Crystal record: SnHf5N8 (F-43m)

SnHf5N8 was modelled from SnGe5N8 (F-43m; itself made from Ge3N4 by substitution) by replacing Ge by Hf.

Method
Structure relaxed by PBE in the program VASP. Also run on that structure: the hybrid HSE06@PBE (GPAW) and r2SCAN+rVV10 (VASP). Relaxed separately: the machine-learned potential PET-OMat-S.

Computing times, on virtual CPUs of a shared server
Method | k-points | One run
PBE (VASP) | 6×6×6 | not given
r2SCAN+rVV10 (VASP) | 6×6×6 | not given
HSE06@PBE (GPAW) | 3×3×3 | 4.7 min on 4 CPUs
PET-OMat-S | n/a | under 1 s on 1 CPU
One run is the wall time to compute the 14-atom cell from scratch, at fixed geometry with those k-points, plus any analysis of its bands, orbitals and charges, which differs between methods.

Properties
Property | Method and value
Band gap (eV) | PBE gives 0.91, HSE06@PBE gives 2.00, r2SCAN+rVV10 gives 1.31
Formation energy (eV/atom) | PBE gives −1.355, PET-OMat-S gives −1.418
Volume per atom (Å³) | PBE gives 13.36, PET-OMat-S gives 13.36
Bulk modulus (GPa) | PET-OMat-S gives 198
Harmonic-mean electron mass (m_e) | PBE gives 0.366
Harmonic-mean hole mass (m_e) | PBE gives 0.58

In PBE the gap is direct; the valence edge is mainly N p; the conduction edge is mainly Hf d and Sn s.

Stability
At 0 K, PET-OMat-S finds no imaginary vibration at the zone centre.

Structure
The crystal is cubic, F-43m (No. 216), with a = 9.079 Å. Its sites are N 16e (0.117, 0.117, 0.883), 16e (0.134, 0.134, 0.366); Hf 16e (0.124, 0.124, 0.124), 4d (1/4, 1/4, 3/4); Sn 4b (0, 0, 1/2). Sn has 4 N at 2.11 Å.